Relaxed structures: VSnS2Se2

Sheets with different numbers of (100) layers were taken from layered VSnS2Se2, stacked as in the bulk. Indices refer to the conventional cell of the ordered crystal (Pm). Each sheet stands free in vacuum, and its atoms and in-plane lattice relaxed.

VSnS2Se2 (Pm), spin-polarized, relaxed in PBE+D3(BJ) (VASP):
{"group": "Pm", "cell": {"a": 5.642, "b": 3.498, "c": 6.438, "beta": 91.13}, "sites": [["S", "1a", 0.2562, 0, 0.2958], ["S", "1b", 0.7552, 0.5, 0.151], ["Se", "1a", 0.7275, 0, 0.691], ["Se", "1b", 0.261, 0.5, 0.8605], ["Sn", "1b", 0.0276, 0.5, 0.4955], ["V", "1a", 0.9726, 0, 0.0061]]}

A sheet of VSnS2Se2 (Pm), 1 layer, spin-polarized, relaxed in PBE+D3(BJ) (VASP):
6
Lattice="6.4208 0 0 0 3.4686 0 0 0 16.009" pbc="T T F"
S 1.859 0 6.514
Se 5.5 1.734 6.471
Sn 3.188 1.734 7.805
V 0.04 0 8.142
S 1.016 1.734 9.369
Se 4.448 0 9.523

A sheet of VSnS2Se2 (Pm), 2 layers, spin-polarized, relaxed in PBE+D3(BJ) (VASP):
12
Lattice="6.4201 0 0 0 3.482 0 0 0 21.6481" pbc="T T F"
Se 5.512 1.741 6.436
S 1.858 0 6.48
Sn 3.195 1.741 7.745
V 0.035 0 8.117
S 1.01 1.741 9.322
Se 4.449 0 9.477
S 1.981 0 12.193
Se 5.603 1.741 12.169
Sn 3.285 1.741 13.503
V 0.155 0 13.801
S 1.124 1.741 15.043
Se 4.569 0 15.197
